Relaxed structures: Hf2TiNbN4

The Nb and Hf atoms of Hf2TiNbN4 were arranged in different patterns on the sites that they share. All patterns used one cell of 16 atoms with 6 of these sites, and the atoms and the lattice relaxed.

Hf2TiNbN4 (Cmmm), relaxed in r2SCAN (VASP):
{"group": "Cmmm", "cell": {"a": 6.28, "b": 8.859, "c": 3.122}, "sites": [["Hf", "4f", 0.25, 0.25, 0.5], ["N", "4h", 0.2383, 0.5, 0.5], ["N", "4i", 0, 0.2567, 0], ["Nb", "2a", 0, 0, 0], ["Ti", "2b", 0, 0.5, 0]]}

Hf2TiNbN4 (Cmmm), relaxed in PBE (Quantum ESPRESSO):
{"group": "Cmmm", "cell": {"a": 6.308, "b": 8.901, "c": 3.139}, "sites": [["Hf", "4f", 0.25, 0.25, 0.5], ["N", "4h", 0.2392, 0.5, 0.5], ["N", "4i", 0, 0.2561, 0], ["Nb", "2a", 0, 0, 0], ["Ti", "2b", 0, 0.5, 0]]}

Hf2TiNbN4 (Imma), Imma order with 62% unlike pairs, relaxed in PBE (Quantum ESPRESSO):
{"group": "Imma", "cell": {"a": 6.308, "b": 8.892, "c": 6.282}, "sites": [["Hf", "4a", 0, 0, 0], ["Hf", "4d", 0.25, 0.25, 0.75], ["N", "4e", 0, 0.25, 0.0043], ["N", "4e", 0, 0.25, 0.4936], ["N", "8g", 0.25, 0.0032, 0.25], ["Nb", "4b", 0, 0, 0.5], ["Ti", "4c", 0.25, 0.25, 0.25]]}

Hf2TiNbN4 (Imma), Imma order with 46% unlike pairs, relaxed in r2SCAN (VASP):
{"group": "Imma", "cell": {"a": 6.251, "b": 6.28, "c": 8.864}, "sites": [["Hf", "4b", 0, 0, 0.5], ["Hf", "4c", 0.25, 0.25, 0.25], ["N", "8h", 0, 0.0054, 0.248], ["N", "8i", 0.2466, 0.25, 0.0028], ["Nb", "4d", 0.25, 0.25, 0.75], ["Ti", "4a", 0, 0, 0]]}

Hf2TiNbN4 (Imma), Imma order with 46% unlike pairs, relaxed in PBE (Quantum ESPRESSO):
{"group": "Imma", "cell": {"a": 6.279, "b": 6.306, "c": 8.901}, "sites": [["Hf", "4b", 0, 0, 0.5], ["Hf", "4c", 0.25, 0.25, 0.25], ["N", "8h", 0, 0.0032, 0.247], ["N", "8i", 0.2447, 0.25, 0.0017], ["Nb", "4d", 0.25, 0.25, 0.75], ["Ti", "4a", 0, 0, 0]]}
